Relaxed structures: Mo2Se3Te

In Mo2Se3Te, every Mo atom was replaced by V, Nb or W. Each began in the structure of Mo2Se3Te, and the atoms and the lattice relaxed within its symmetry.

Mo2Se3Te (P-6m2), relaxed in rVV10 (our DFT code):
{"group": "P-6m2", "cell": {"a": 3.414, "c": 26.818}, "sites": [["Mo", "1e", "2/3", "1/3", 0], ["Mo", "1f", "2/3", "1/3", 0.5], ["Mo", "2g", 0, 0, 0.2426], ["Se", "2g", 0, 0, 0.0622], ["Se", "2i", "2/3", "1/3", 0.1804], ["Se", "2i", "2/3", "1/3", 0.3048], ["Te", "2g", 0, 0, 0.4293]]}

Mo2Se3Te (P-6m2), relaxed in SCAN+rVV10 (VASP):
{"group": "P-6m2", "cell": {"a": 3.345, "c": 26.923}, "sites": [["Mo", "1e", "2/3", "1/3", 0], ["Mo", "1f", "2/3", "1/3", 0.5], ["Mo", "2g", 0, 0, 0.2431], ["Se", "2g", 0, 0, 0.061], ["Se", "2i", "2/3", "1/3", 0.1821], ["Se", "2i", "2/3", "1/3", 0.3041], ["Te", "2g", 0, 0, 0.4308]]}

Mo2Se3Te (P-6m2), relaxed in HSE06+D3(BJ) (our DFT code):
{"group": "P-6m2", "cell": {"a": 3.281, "c": 25.475}, "sites": [["Mo", "1e", "2/3", "1/3", 0], ["Mo", "1f", "2/3", "1/3", 0.5], ["Mo", "2g", 0, 0, 0.2438], ["Se", "2g", 0, 0, 0.0643], ["Se", "2i", "2/3", "1/3", 0.1795], ["Se", "2i", "2/3", "1/3", 0.3082], ["Te", "2g", 0, 0, 0.4269]]}

V2Se3Te (P-6m2), spin-polarized, relaxed in rVV10 (our DFT code):
{"group": "P-6m2", "cell": {"a": 3.436, "c": 26.199}, "sites": [["Se", "2g", 0, 0, 0.0607], ["Se", "2i", "2/3", "1/3", 0.1809], ["Se", "2i", "2/3", "1/3", 0.3023], ["Te", "2g", 0, 0, 0.4299], ["V", "1e", "2/3", "1/3", 0], ["V", "1f", "2/3", "1/3", 0.5], ["V", "2g", 0, 0, 0.2414]]}

V2Se3Te (P-6m2), spin-polarized, relaxed in r2SCAN+D3(BJ) (our DFT code):
{"group": "P-6m2", "cell": {"a": 3.393, "c": 26.079}, "sites": [["Se", "2g", 0, 0, 0.06], ["Se", "2i", "2/3", "1/3", 0.1825], ["Se", "2i", "2/3", "1/3", 0.3025], ["Te", "2g", 0, 0, 0.4309], ["V", "1e", "2/3", "1/3", 0], ["V", "1f", "2/3", "1/3", 0.5], ["V", "2g", 0, 0, 0.2424]]}

V2Se3Te (P-6m2), spin-polarized, relaxed in SCAN+rVV10 (VASP):
{"group": "P-6m2", "cell": {"a": 3.384, "c": 26.374}, "sites": [["Se", "2g", 0, 0, 0.0593], ["Se", "2i", "2/3", "1/3", 0.1825], ["Se", "2i", "2/3", "1/3", 0.3012], ["Te", "2g", 0, 0, 0.4317], ["V", "1e", "2/3", "1/3", 0], ["V", "1f", "2/3", "1/3", 0.5], ["V", "2g", 0, 0, 0.2418]]}

V2Se3Te (P-6m2), spin-polarized, relaxed in HSE06+D3(BJ) (our DFT code):
{"group": "P-6m2", "cell": {"a": 3.324, "c": 25.014}, "sites": [["Se", "2g", 0, 0, 0.0623], ["Se", "2i", "2/3", "1/3", 0.1811], ["Se", "2i", "2/3", "1/3", 0.3054], ["Te", "2g", 0, 0, 0.4279], ["V", "1e", "2/3", "1/3", 0], ["V", "1f", "2/3", "1/3", 0.5], ["V", "2g", 0, 0, 0.2432]]}

Nb2Se3Te (P-6m2), relaxed in rVV10 (our DFT code):
{"group": "P-6m2", "cell": {"a": 3.548, "c": 26.609}, "sites": [["Nb", "1e", "2/3", "1/3", 0], ["Nb", "1f", "2/3", "1/3", 0.5], ["Nb", "2g", 0, 0, 0.2422], ["Se", "2g", 0, 0, 0.0631], ["Se", "2i", "2/3", "1/3", 0.1792], ["Se", "2i", "2/3", "1/3", 0.3054], ["Te", "2g", 0, 0, 0.427]]}

Nb2Se3Te (P-6m2), relaxed in SCAN+rVV10 (VASP):
{"group": "P-6m2", "cell": {"a": 3.48, "c": 26.847}, "sites": [["Nb", "1e", "2/3", "1/3", 0], ["Nb", "1f", "2/3", "1/3", 0.5], ["Nb", "2g", 0, 0, 0.2431], ["Se", "2g", 0, 0, 0.0617], ["Se", "2i", "2/3", "1/3", 0.1814], ["Se", "2i", "2/3", "1/3", 0.3048], ["Te", "2g", 0, 0, 0.4285]]}

Nb2Se3Te (P-6m2), relaxed in HSE06+D3(BJ) (our DFT code):
{"group": "P-6m2", "cell": {"a": 3.413, "c": 25.434}, "sites": [["Nb", "1e", "2/3", "1/3", 0], ["Nb", "1f", "2/3", "1/3", 0.5], ["Nb", "2g", 0, 0, 0.243], ["Se", "2g", 0, 0, 0.0651], ["Se", "2i", "2/3", "1/3", 0.178], ["Se", "2i", "2/3", "1/3", 0.308], ["Te", "2g", 0, 0, 0.4247]]}

W2Se3Te (P-6m2), relaxed in SCAN+rVV10 (VASP):
{"group": "P-6m2", "cell": {"a": 3.337, "c": 26.996}, "sites": [["Se", "2g", 0, 0, 0.0609], ["Se", "2i", "2/3", "1/3", 0.1812], ["Se", "2i", "2/3", "1/3", 0.3031], ["Te", "2g", 0, 0, 0.4307], ["W", "1e", "2/3", "1/3", 0], ["W", "1f", "2/3", "1/3", 0.5], ["W", "2g", 0, 0, 0.2421]]}

V2Se3Te (P-6m2), held on the lattice of Mo2Se3Te, spin-polarized, relaxed in rVV10 (our DFT code):
{"group": "P-6m2", "cell": {"a": 3.414, "c": 26.815}, "sites": [["Se", "2g", 0, 0, 0.0597], ["Se", "2i", "2/3", "1/3", 0.1822], ["Se", "2i", "2/3", "1/3", 0.3016], ["Te", "2g", 0, 0, 0.4309], ["V", "1e", "2/3", "1/3", 0], ["V", "1f", "2/3", "1/3", 0.5], ["V", "2g", 0, 0, 0.2418]]}

V2Se3Te (P-6m2), held on the lattice of Mo2Se3Te, spin-polarized, relaxed in r2SCAN+D3(BJ) (our DFT code):
{"group": "P-6m2", "cell": {"a": 3.356, "c": 26.593}, "sites": [["Se", "2g", 0, 0, 0.0593], ["Se", "2i", "2/3", "1/3", 0.1835], ["Se", "2i", "2/3", "1/3", 0.3019], ["Te", "2g", 0, 0, 0.4316], ["V", "1e", "2/3", "1/3", 0], ["V", "1f", "2/3", "1/3", 0.5], ["V", "2g", 0, 0, 0.2427]]}

V2Se3Te (P-6m2), held on the lattice of Mo2Se3Te, spin-polarized, relaxed in SCAN+rVV10 (VASP):
{"group": "P-6m2", "cell": {"a": 3.346, "c": 26.932}, "sites": [["Se", "2g", 0, 0, 0.0585], ["Se", "2i", "2/3", "1/3", 0.1834], ["Se", "2i", "2/3", "1/3", 0.3005], ["Te", "2g", 0, 0, 0.4324], ["V", "1e", "2/3", "1/3", 0], ["V", "1f", "2/3", "1/3", 0.5], ["V", "2g", 0, 0, 0.2419]]}

V2Se3Te (P-6m2), held on the lattice of Mo2Se3Te, spin-polarized, relaxed in HSE06+D3(BJ) (our DFT code):
{"group": "P-6m2", "cell": {"a": 3.281, "c": 25.471}, "sites": [["Se", "2g", 0, 0, 0.0618], ["Se", "2i", "2/3", "1/3", 0.182], ["Se", "2i", "2/3", "1/3", 0.3052], ["Te", "2g", 0, 0, 0.4283], ["V", "1e", "2/3", "1/3", 0], ["V", "1f", "2/3", "1/3", 0.5], ["V", "2g", 0, 0, 0.2436]]}
